Relaxed structures: Ba2Ir3O8

One point defect at a time was put into Ba2Ir3O8: O vacancy (site 2 of 3); Ba vacancy; Ir interstitial. The perfect cell has 26 atoms. Its lattice was held, and the atoms relaxed.

A neutral O vacancy (site 2 of 3) in Ba2Ir3O8 (C2/m), 26-atom cell, relaxed in r2SCAN:
25
Lattice="0 -6.4485 0 -5.9643 3.2243 -0.0084 3.8143 0 -10.2005" pbc="T T T"
Ir 3.783 0 -10.195
O 2.481 -5.047 -9.557
O 2.481 -1.402 -9.557
Ba 0.131 0 -9.333
O -1.849 -3.224 -8.204
O -1.94 0 -7.723
Ir -3.089 -1.509 -7.644
Ir -3.089 1.509 -7.644
O 1.702 0 -7.164
Ba -0.254 -3.224 -6.095
O -2.751 -1.835 -5.703
O -2.751 1.835 -5.703
Ir -4.046 -3.224 -5.115
O 0.633 -5.05 -4.515
O 0.633 -1.398 -4.515
Ba -1.809 0 -4.198
O -3.829 -3.224 -3.031
O -3.817 0 -2.66
Ir 0.934 -4.811 -2.555
Ir 0.934 -1.638 -2.555
O -0.244 -3.224 -2.423
O -0.281 0 -2.081
Ba -2.27 -3.224 -0.896
O -4.702 -1.836 -0.62
O -4.702 1.836 -0.62

A neutral O vacancy (site 2 of 3) in Ba2Ir3O8 (C2/m), 26-atom cell, relaxed in PBEsol:
25
Lattice="0 -6.434 0 -5.8844 3.217 0.0119 3.7979 0 -10.1927" pbc="T T T"
Ir 3.77 0 -10.188
O 2.474 -5.036 -9.547
O 2.474 -1.398 -9.547
Ba 0.164 0 -9.308
O -1.8 -3.217 -8.184
O -1.877 0 -7.713
Ir -3.023 -1.509 -7.616
Ir -3.023 1.509 -7.616
O 1.712 0 -7.155
Ba -0.229 -3.217 -6.087
O -2.689 -1.828 -5.681
O -2.689 1.828 -5.681
Ir -3.977 -3.217 -5.091
O 0.625 -5.037 -4.509
O 0.625 -1.397 -4.509
Ba -1.765 0 -4.188
O -3.772 -3.217 -3.016
O -3.756 0 -2.663
Ir 0.929 -4.802 -2.554
Ir 0.929 -1.632 -2.554
O -0.238 -3.217 -2.392
O -0.268 0 -2.07
Ba -2.245 -3.217 -0.874
O -4.624 -1.829 -0.602
O -4.624 1.829 -0.602

A neutral Ba vacancy in Ba2Ir3O8 (C2/m), 26-atom cell, relaxed in r2SCAN:
25
Lattice="0 -6.4485 0 -5.9643 3.2243 -0.0084 3.8143 0 -10.2005" pbc="T T T"
Ir 3.796 0 -10.189
O 2.533 -5.058 -9.58
O 2.533 -1.391 -9.58
Ba 0.054 0 -9.246
O -1.965 -3.224 -8.151
O -1.955 0 -7.742
Ir 2.806 -4.8 -7.618
O 1.669 -3.224 -7.552
Ir 2.806 -1.648 -7.618
O 1.598 0 -7.162
O -2.836 -1.848 -5.759
O -2.836 1.848 -5.759
Ir 1.889 0 -5.095
O 0.676 -5.062 -4.45
O 0.676 -1.387 -4.45
Ba -1.667 0 -4.426
O -3.776 -3.224 -3.043
O -3.776 0 -2.702
Ir -4.976 -1.573 -2.57
Ir -4.976 1.573 -2.57
O -0.158 -3.224 -2.337
O -0.237 0 -2.097
Ba -2.265 -3.224 -0.886
O -4.671 -1.856 -0.621
O -4.671 1.856 -0.621

A neutral Ba vacancy in Ba2Ir3O8 (C2/m), 26-atom cell, relaxed in PBEsol:
25
Lattice="0 -6.434 0 -5.8844 3.217 0.0119 3.7979 0 -10.1927" pbc="T T T"
Ir 3.78 0 -10.183
O 2.515 -5.049 -9.571
O 2.515 -1.385 -9.571
Ba 0.095 0 -9.238
O -1.909 -3.217 -8.133
O -1.9 0 -7.741
Ir 2.796 -4.792 -7.615
Ir 2.796 -1.642 -7.615
O 1.662 -3.217 -7.538
O 1.603 0 -7.148
O -2.766 -1.841 -5.736
O -2.766 1.841 -5.736
Ir 1.884 0 -5.09
O 0.669 -5.052 -4.444
O 0.669 -1.382 -4.444
Ba -1.634 0 -4.398
O -3.714 -3.217 -3.026
O -3.712 0 -2.696
Ir -4.9 -1.573 -2.547
Ir -4.9 1.573 -2.547
O -0.154 -3.217 -2.32
O -0.223 0 -2.087
Ba -2.233 -3.217 -0.87
O -4.597 -1.849 -0.6
O -4.597 1.849 -0.6

A neutral Ir interstitial in Ba2Ir3O8 (C2/m), 26-atom cell, relaxed in r2SCAN:
27
Lattice="0 -6.4485 0 -5.9643 3.2243 -0.0084 3.8143 0 -10.2005" pbc="T T T"
O 2.496 -5.075 -9.596
O 2.496 -1.291 -9.596
Ba 0.075 0.041 -9.295
O -1.907 -3.183 -8.144
O -1.934 0.041 -7.841
Ir 2.848 -4.769 -7.674
Ir 2.848 -1.597 -7.674
O 1.648 -3.183 -7.629
O 1.657 0.041 -7.1
Ba -0.305 -3.183 -6.033
O -2.705 -1.754 -5.788
O -2.705 1.837 -5.788
Ir -3.944 -3.183 -5.101
O 0.708 -5.023 -4.515
O 0.708 -1.343 -4.515
Ba -1.767 0.041 -4.181
Ir -1.92 -3.183 -3.268
O -3.823 -3.183 -3.005
O -3.813 0.041 -2.657
Ir -4.979 -1.554 -2.556
Ir -4.979 1.636 -2.556
O -0.235 -3.183 -2.471
O -0.207 0.041 -2.074
O -4.72 -1.759 -0.57
O -4.72 1.842 -0.57
Ba -2.471 -3.183 -0.412
Ir -0.017 -6.407 -0.004

A neutral Ir interstitial in Ba2Ir3O8 (C2/m), 26-atom cell, relaxed in PBEsol:
27
Lattice="0 -6.434 0 -5.8844 3.217 0.0119 3.7979 0 -10.1927" pbc="T T T"
O 2.487 -5.062 -9.589
O 2.487 -1.289 -9.589
Ba 0.108 0.041 -9.277
O -1.861 -3.176 -8.118
O -1.885 0.041 -7.835
Ir 2.83 -4.761 -7.67
Ir 2.83 -1.591 -7.67
O 1.637 -3.176 -7.604
O 1.66 0.041 -7.096
Ba -0.296 -3.176 -6.003
O -2.647 -1.742 -5.765
O -2.647 1.825 -5.765
Ir -3.871 -3.176 -5.082
O 0.708 -5.012 -4.509
O 0.709 -1.34 -4.509
Ba -1.727 0.041 -4.155
Ir -1.881 -3.176 -3.258
O -3.777 -3.176 -2.993
O -3.738 0.041 -2.643
O -0.208 -3.176 -2.457
Ir -4.899 -1.553 -2.532
Ir -4.899 1.635 -2.532
O -0.198 0.041 -2.06
O -4.641 -1.752 -0.553
O -4.641 1.835 -0.554
Ba -2.428 -3.176 -0.42
Ir -0.012 -6.393 -0.001
